Relaxed structures: EuCo9Si2

In EuCo9Si2, one Co atom in 18 (12-fold site) was replaced by Cu, Zn or Pt. All runs used one cell of 24 atoms, in which the atoms and the lattice relaxed.

EuCo9Si2 (I41/amd), spin-polarized, relaxed in PBEsol:
{"group": "I4_1/amd", "origin": 2, "cell": {"a": 9.553, "c": 6.213}, "sites": [["Co", "4a", 0, 0.25, 0.875], ["Co", "32i", 0.124, 0.0444, 0.6842], ["Eu", "4b", 0, 0.25, 0.375], ["Si", "8c", 0, 0, 0]]}

Pt substituting for Co (12-fold site) in EuCo9Si2 (I41/amd), 1 in 18, spin-polarized, relaxed in PBEsol:
{"group": "I-4m2", "cell": {"a": 9.635, "c": 6.223}, "sites": [["Co", "2a", 0, 0, 0], ["Co", "16j", 0.124, 0.2067, 0.1899], ["Co", "16j", 0.1257, 0.2911, 0.5588], ["Eu", "2b", 0, 0, 0.5], ["Eu", "2c", 0, 0.5, 0.25], ["Pt", "2d", 0, 0.5, 0.75], ["Si", "8i", 0, 0.2431, 0.8744]]}
